Relaxed structures: Au2Cu2SnSb

In Au2Cu2SnSb, every Sn atom was replaced by In or Bi. Each began in the structure of Au2Cu2SnSb, and the atoms and the lattice relaxed within its symmetry.

Au2Cu2InSb (I4mm), relaxed in PBEsol (VASP):
{"group": "I4mm", "cell": {"a": 4.059, "c": 12.924}, "sites": [["Au", "2a", 0, 0, 0.1307], ["Au", "2a", 0, 0, 0.8703], ["Cu", "4b", 0, 0.5, 0.4994], ["In", "2a", 0, 0, 0.344], ["Sb", "2a", 0, 0, 0.6562]]}
